Relaxed structures: Hf2TiGeO8

In Hf2TiGeO8, every Ti atom was replaced by Zr or Sn. Each began in the structure of Hf2TiGeO8, and the atoms and the lattice relaxed within its symmetry.

Hf2ZrGeO8 (Cm), relaxed in r2SCAN (VASP):
{"group": "Cm", "cell": {"a": 12.729, "b": 3.908, "c": 6.86, "beta": 106.7}, "sites": [["Ge", "2a", 0.3099, 0.5, 0.7138], ["Hf", "2a", 0.1944, 0, 0.2995], ["Hf", "2a", 0.3947, 0.5, 0.2731], ["O", "2a", 0.0563, 0, 0.3847], ["O", "2a", 0.1225, 0, 0.0109], ["O", "2a", 0.1591, 0.5, 0.708], ["O", "2a", 0.2379, 0.5, 0.354], ["O", "2a", 0.2695, 0, 0.6528], ["O", "2a", 0.3562, 0, 0.2814], ["O", "2a", 0.3654, 0.5, 0.9785], ["O", "2a", 0.4314, 0.5, 0.6238], ["Zr", "2a", 0.1026, 0, 0.7195]]}

Hf2ZrGeO8 (Cm), relaxed in PBEsol (VASP):
{"group": "Cm", "cell": {"a": 12.734, "b": 3.906, "c": 6.839, "beta": 106.76}, "sites": [["Ge", "2a", 0.3102, 0.5, 0.7129], ["Hf", "2a", 0.1945, 0, 0.2996], ["Hf", "2a", 0.3946, 0.5, 0.2744], ["O", "2a", 0.0563, 0, 0.3846], ["O", "2a", 0.1216, 0, 0.0103], ["O", "2a", 0.1589, 0.5, 0.7084], ["O", "2a", 0.2384, 0.5, 0.3565], ["O", "2a", 0.2689, 0, 0.6523], ["O", "2a", 0.3554, 0, 0.2805], ["O", "2a", 0.3658, 0.5, 0.979], ["O", "2a", 0.4323, 0.5, 0.6228], ["Zr", "2a", 0.1031, 0, 0.7187]]}

Hf2SnGeO8 (Cm), relaxed in PBEsol (VASP):
{"group": "Cm", "cell": {"a": 12.638, "b": 3.925, "c": 6.796, "beta": 106.28}, "sites": [["Ge", "2a", 0.3087, 0.5, 0.7151], ["Hf", "2a", 0.1955, 0, 0.2945], ["Hf", "2a", 0.3948, 0.5, 0.2767], ["O", "2a", 0.0585, 0, 0.3935], ["O", "2a", 0.1231, 0, 0.0093], ["O", "2a", 0.1552, 0.5, 0.7068], ["O", "2a", 0.2389, 0.5, 0.3547], ["O", "2a", 0.2685, 0, 0.6537], ["O", "2a", 0.3573, 0, 0.2816], ["O", "2a", 0.3659, 0.5, 0.9806], ["O", "2a", 0.4306, 0.5, 0.6196], ["Sn", "2a", 0.1028, 0, 0.714]]}

Hf2ZrGeO8 (Cm), held on the lattice of Hf2TiGeO8, relaxed in r2SCAN (VASP):
{"group": "Cm", "cell": {"a": 12.54, "b": 3.847, "c": 6.729, "beta": 107.02}, "sites": [["Ge", "2a", 0.31, 0.5, 0.7071], ["Hf", "2a", 0.1945, 0, 0.3001], ["Hf", "2a", 0.3962, 0.5, 0.2712], ["O", "2a", 0.0576, 0, 0.3877], ["O", "2a", 0.1124, 0, 0.0133], ["O", "2a", 0.1596, 0.5, 0.7128], ["O", "2a", 0.2389, 0.5, 0.3641], ["O", "2a", 0.2721, 0, 0.6538], ["O", "2a", 0.3545, 0, 0.2724], ["O", "2a", 0.3682, 0.5, 0.9749], ["O", "2a", 0.4328, 0.5, 0.6198], ["Zr", "2a", 0.1033, 0, 0.7227]]}

Hf2ZrGeO8 (Cm), held on the lattice of Hf2TiGeO8, relaxed in PBEsol (VASP):
{"group": "Cm", "cell": {"a": 12.537, "b": 3.846, "c": 6.72, "beta": 106.98}, "sites": [["Ge", "2a", 0.3106, 0.5, 0.7079], ["Hf", "2a", 0.1943, 0, 0.2991], ["Hf", "2a", 0.396, 0.5, 0.2727], ["O", "2a", 0.0577, 0, 0.3885], ["O", "2a", 0.1109, 0, 0.0123], ["O", "2a", 0.1598, 0.5, 0.714], ["O", "2a", 0.239, 0.5, 0.3637], ["O", "2a", 0.2714, 0, 0.6532], ["O", "2a", 0.3539, 0, 0.2711], ["O", "2a", 0.3691, 0.5, 0.9761], ["O", "2a", 0.4334, 0.5, 0.6191], ["Zr", "2a", 0.104, 0, 0.7222]]}
